Relaxed structures: Pd8SnAs2

Films of Pd8SnAs2 with (100) faces were cut to different thicknesses. Each has the bulk's composition, and bare surfaces. Indices refer to the conventional cell of the ordered crystal (P-1). The in-plane lattice was held at the bulk's, and all atoms relaxed.

Pd8SnAs2 (P-1), relaxed in PBEsol:
{"group": "P-1", "cell": {"a": 4.765, "b": 5.637, "c": 7.249, "alpha": 111.52, "beta": 104.86, "gamma": 96.98}, "sites": [["As", "2i", 0.4005, 0.3096, 0.6809], ["Pd", "2i", 0.1453, 0.8947, 0.3537], ["Pd", "2i", 0.1985, 0.4217, 0.3831], ["Pd", "2i", 0.2447, 0.5896, 0.9615], ["Pd", "2i", 0.3872, 0.9041, 0.765], ["Sn", "1a", 0, 0, 0]]}

Pd8SnAs2 (P-1), relaxed in r2SCAN+D3(BJ)-ATM:
{"group": "P-1", "cell": {"a": 4.789, "b": 5.686, "c": 7.24, "alpha": 111.57, "beta": 104.57, "gamma": 96.92}, "sites": [["As", "2i", 0.3998, 0.3075, 0.6798], ["Pd", "2i", 0.1446, 0.8932, 0.3523], ["Pd", "2i", 0.2003, 0.4201, 0.3816], ["Pd", "2i", 0.2448, 0.59, 0.9609], ["Pd", "2i", 0.3854, 0.9074, 0.7669], ["Sn", "1a", 0, 0, 0]]}

The (100) surface of Pd8SnAs2 (P-1), 4.5 Å film, relaxed in r2SCAN:
11
Lattice="5.713 0.0095 0 -2.6839 6.7432 0 0 0 16.5818" pbc="T T F"
As 0.228 5.517 6.608
Pd -2.167 6.075 6.673
Pd 3.901 0.911 7.196
Pd 1.797 3.889 7.425
Pd -1.078 3.639 7.659
Sn 0.59 1.544 8.291
Pd -0.426 6.193 8.922
Pd 2.412 5.952 9.157
Pd 2.992 2.187 9.386
Pd 0.663 3.756 9.909
As 3.98 4.324 9.973

The (100) surface of Pd8SnAs2 (P-1), 4.5 Å film, relaxed in PBEsol:
11
Lattice="5.6376 0.0003 0 -2.6593 6.7432 0 0 0 16.5818" pbc="T T F"
As 0.251 5.509 6.63
Pd -2.154 6.05 6.695
Pd 3.833 0.916 7.199
Pd 1.805 3.87 7.435
Pd -1.052 3.64 7.658
Sn 0.58 1.542 8.291
Pd -0.448 6.188 8.923
Pd 2.332 5.958 9.147
Pd 2.963 2.169 9.382
Pd 0.654 3.777 9.887
As 3.886 4.319 9.952

The (100) surface of Pd8SnAs2 (P-1), 4.5 Å film, relaxed in r2SCAN+D3(BJ)-ATM:
11
Lattice="5.6855 0.0081 0 -2.6726 6.7295 0 0 0 16.5818" pbc="T T F"
As 0.234 5.502 6.608
Pd -2.162 6.065 6.672
Pd 3.87 0.918 7.187
Pd 1.797 3.871 7.427
Pd -1.071 3.632 7.66
Sn 0.587 1.541 8.291
Pd -0.428 6.179 8.922
Pd 2.389 5.948 9.155
Pd 2.988 2.172 9.395
Pd 0.663 3.746 9.91
As 3.953 4.317 9.974

The (100) surface of Pd8SnAs2 (P-1), 8.9 Å film, relaxed in r2SCAN:
22
Lattice="5.713 0.0095 0 -2.6839 6.7432 0 0 0 21.0528" pbc="T T F"
As 0.257 5.497 6.606
Pd -2.14 6.042 6.702
Pd 3.951 0.894 7.111
Pd 1.865 3.912 7.44
Pd -1.021 3.639 7.701
Sn 0.645 1.587 8.172
Pd -0.42 6.147 8.949
Pd 2.39 6.07 9.188
Pd 3.011 2.155 9.335
As 3.924 4.317 10.045
Pd 0.764 3.694 10.072
As 3.559 0.325 11.007
Pd 1.006 0.938 10.981
Pd 4.472 2.487 11.718
Pd 2.409 5.315 11.865
Pd -0.494 5.229 12.104
Sn 1.125 3.045 12.881
Pd 2.79 0.994 13.352
Pd -0.095 0.72 13.613
Pd 3.532 3.748 13.942
Pd 1.225 5.334 14.35
As -1.172 5.879 14.447

The (100) surface of Pd8SnAs2 (P-1), 8.9 Å film, relaxed in PBEsol:
22
Lattice="5.6376 0.0003 0 -2.6593 6.7432 0 0 0 21.0528" pbc="T T F"
As 0.272 5.48 6.654
Pd -2.126 6.009 6.741
Pd 3.88 0.888 7.138
Pd 1.86 3.88 7.472
Pd -1.002 3.629 7.727
Sn 0.632 1.567 8.187
Pd -0.434 6.121 8.986
Pd 2.331 6.042 9.191
Pd 2.976 2.125 9.349
Pd 0.773 3.697 10.079
As 3.845 4.296 10.05
As 3.532 0.331 11.003
Pd 0.966 0.93 10.973
Pd 4.4 2.502 11.704
Pd 2.387 5.328 11.862
Pd -0.486 5.249 12.067
Sn 1.107 3.06 12.866
Pd 2.741 0.997 13.326
Pd -0.121 0.747 13.58
Pd 3.497 3.739 13.915
Pd 1.206 5.361 14.312
As -1.192 5.89 14.399

The (100) surface of Pd8SnAs2 (P-1), 8.9 Å film, relaxed in r2SCAN+D3(BJ)-ATM:
22
Lattice="5.6855 0.0081 0 -2.6726 6.7295 0 0 0 21.0528" pbc="T T F"
As 0.262 5.483 6.616
Pd -2.135 6.029 6.706
Pd 3.92 0.9 7.112
Pd 1.862 3.89 7.443
Pd -1.014 3.63 7.709
Sn 0.637 1.579 8.181
Pd -0.425 6.131 8.958
Pd 2.369 6.053 9.188
Pd 2.999 2.143 9.341
As 3.899 4.307 10.047
Pd 0.769 3.687 10.075
As 3.547 0.324 11.006
Pd 0.991 0.935 10.978
Pd 4.447 2.487 11.712
Pd 2.404 5.307 11.865
Pd -0.488 5.221 12.095
Sn 1.123 3.043 12.872
Pd 2.774 0.992 13.344
Pd -0.102 0.733 13.61
Pd 3.525 3.73 13.941
Pd 1.222 5.323 14.346
As -1.175 5.869 14.437

The (100) surface of Pd8SnAs2 (P-1), 13.4 Å film, relaxed in r2SCAN:
33
Lattice="5.713 0.0095 0 -2.6839 6.7432 0 0 0 25.5239" pbc="T T F"
As 0.266 5.506 6.602
Pd -2.125 6.058 6.679
Pd 3.964 0.902 7.084
Pd 1.887 3.934 7.414
Pd -1.014 3.647 7.669
Sn 0.667 1.609 8.127
Pd -0.414 6.143 8.942
Pd 2.414 6.103 9.17
Pd 3.022 2.152 9.307
Pd 0.768 3.698 10.018
As 3.924 4.313 10.038
As 3.567 0.314 10.991
Pd 1.055 0.929 11.002
Pd 4.516 2.46 11.649
Pd 2.452 5.36 11.856
Pd -0.458 5.235 12.118
Sn 1.18 3.088 12.762
Pd 2.818 0.942 13.406
Pd -0.093 0.817 13.668
Pd 3.557 3.727 13.875
Pd 1.305 5.248 14.522
As -1.208 5.863 14.533
As 4.148 1.873 15.486
Pd 1.591 2.478 15.505
Pd -0.662 4.025 16.217
Pd 5.659 0.083 16.354
Pd 2.773 0.034 16.582
Sn 1.693 4.568 17.397
Pd 3.374 2.53 17.855
Pd 0.472 2.243 18.109
Pd -1.604 5.275 18.44
Pd 4.484 0.119 18.845
As 2.093 0.671 18.922

The (100) surface of Pd8SnAs2 (P-1), 13.4 Å film, relaxed in PBEsol:
33
Lattice="5.6376 0.0003 0 -2.6593 6.7432 0 0 0 25.5239" pbc="T T F"
As 0.275 5.482 6.666
Pd -2.119 6.016 6.74
Pd 3.886 0.889 7.134
Pd 1.871 3.889 7.467
Pd -1.004 3.63 7.719
Sn 0.643 1.577 8.172
Pd -0.435 6.11 8.996
Pd 2.343 6.06 9.195
Pd 2.981 2.119 9.344
Pd 0.769 3.7 10.05
As 3.84 4.288 10.071
As 3.525 0.31 11.01
Pd 1.012 0.911 11.009
Pd 4.441 2.457 11.661
Pd 2.416 5.363 11.878
Pd -0.456 5.24 12.115
Sn 1.159 3.085 12.762
Pd 2.775 0.929 13.408
Pd -0.097 0.807 13.646
Pd 3.515 3.712 13.862
Pd 1.306 5.259 14.515
As -1.207 5.859 14.514
As 4.116 1.882 15.453
Pd 1.549 2.47 15.474
Pd -0.662 4.051 16.18
Pd -0.024 0.109 16.329
Pd 2.754 0.059 16.527
Sn 1.675 4.592 17.352
Pd 3.322 2.54 17.805
Pd 0.447 2.28 18.057
Pd -1.567 5.28 18.39
Pd 4.438 0.153 18.784
As 2.043 0.688 18.857

The (100) surface of Pd8SnAs2 (P-1), 13.4 Å film, relaxed in r2SCAN+D3(BJ)-ATM:
33
Lattice="5.6855 0.0081 0 -2.6726 6.7295 0 0 0 25.5239" pbc="T T F"
As 0.271 5.492 6.618
Pd -2.121 6.045 6.691
Pd 3.933 0.909 7.092
Pd 1.883 3.912 7.427
Pd -1.009 3.638 7.685
Sn 0.658 1.6 8.145
Pd -0.418 6.127 8.957
Pd 2.392 6.086 9.178
Pd 3.01 2.14 9.321
Pd 0.771 3.693 10.029
As 3.9 4.302 10.048
As 3.553 0.313 10.999
Pd 1.042 0.924 11.006
Pd 4.491 2.457 11.653
Pd 2.442 5.348 11.862
Pd -0.454 5.224 12.12
Sn 1.173 3.082 12.762
Pd 2.801 0.939 13.404
Pd -0.096 0.815 13.662
Pd 3.541 3.714 13.871
Pd 1.305 5.239 14.518
As -1.206 5.851 14.525
As 4.133 1.869 15.476
Pd 1.575 2.471 15.494
Pd -0.663 4.023 16.203
Pd 5.64 0.085 16.346
Pd 2.764 0.037 16.567
Sn 1.688 4.563 17.379
Pd 3.355 2.525 17.839
Pd 0.464 2.251 18.096
Pd -1.586 5.255 18.432
Pd 4.467 0.118 18.833
As 2.076 0.671 18.906
